Relaxed structures: Ge5Si3

A uniaxial stress strained Ge5Si3 along [11-20]. Positive strain is tensile. The atoms and the rest of the lattice relaxed, so that the only stress is the imposed one.

Ge5Si3 (P3m1), relaxed in PBEsol (GPAW):
{"group": "P3m1", "cell": {"a": 3.944, "c": 12.933}, "sites": [["Ge", "1a", 0, 0, 0.4041], ["Ge", "1a", 0, 0, 0.5934], ["Ge", "1b", "1/3", "2/3", 0.338], ["Ge", "1c", "2/3", "1/3", 0.659], ["Ge", "1c", "2/3", "1/3", 0.8502], ["Si", "1a", 0, 0, 0.0932], ["Si", "1a", 0, 0, 0.9115], ["Si", "1b", "1/3", "2/3", 0.1505]]}

Ge5Si3 (P3m1), -0.8% uniaxial strain along [11-20], relaxed in PBEsol (GPAW):
{"group": "Cm", "cell": {"a": 6.847, "b": 3.913, "c": 12.947, "beta": 90.01}, "sites": [["Ge", "2a", 0.0001, 0, 0.5932], ["Ge", "2a", 0.1677, 0.5, 0.3379], ["Ge", "2a", 0.3322, 0, 0.8501], ["Ge", "2a", 0.3323, 0, 0.6591], ["Ge", "2a", 0.5, 0.5, 0.4043], ["Si", "2a", 0.0001, 0, 0.0931], ["Si", "2a", 0.1677, 0.5, 0.1506], ["Si", "2a", 0.4999, 0.5, 0.9117]]}

Ge5Si3 (P3m1), -1.6% uniaxial strain along [11-20], relaxed in PBEsol (GPAW):
{"group": "Cm", "cell": {"a": 6.862, "b": 3.881, "c": 12.961, "beta": 90.01}, "sites": [["Ge", "2a", 0.0003, 0, 0.5931], ["Ge", "2a", 0.1687, 0.5, 0.3377], ["Ge", "2a", 0.3311, 0, 0.8499], ["Ge", "2a", 0.3314, 0, 0.6593], ["Ge", "2a", 0.4998, 0.5, 0.4044], ["Si", "2a", 0.0002, 0, 0.093], ["Si", "2a", 0.1687, 0.5, 0.1507], ["Si", "2a", 0.4999, 0.5, 0.9118]]}

Ge5Si3 (P3m1), -2.4% uniaxial strain along [11-20], relaxed in PBEsol (GPAW):
{"group": "Cm", "cell": {"a": 6.879, "b": 3.85, "c": 12.977, "beta": 90.0}, "sites": [["Ge", "2a", 0.0006, 0, 0.4071], ["Ge", "2a", 0.1699, 0.5, 0.6627], ["Ge", "2a", 0.3301, 0, 0.1501], ["Ge", "2a", 0.3303, 0, 0.3403], ["Ge", "2a", 0.4995, 0.5, 0.5955], ["Si", "2a", 0, 0, 0.9071], ["Si", "2a", 0.1696, 0.5, 0.8492], ["Si", "2a", 0.5, 0.5, 0.088]]}

Ge5Si3 (P3m1), -2.4% uniaxial strain along [11-20], other dimensions held, relaxed in PBEsol (GPAW):
{"group": "Cm", "cell": {"a": 6.832, "b": 3.85, "c": 12.933, "beta": 90.0}, "sites": [["Ge", "2a", 0.0006, 0, 0.4071], ["Ge", "2a", 0.1693, 0.5, 0.6627], ["Ge", "2a", 0.3307, 0, 0.1502], ["Ge", "2a", 0.3309, 0, 0.3403], ["Ge", "2a", 0.4996, 0.5, 0.5954], ["Si", "2a", 0.169, 0.5, 0.8492], ["Si", "2a", 0.5, 0.5, 0.907], ["Si", "2a", 0.5, 0.5, 0.088]]}
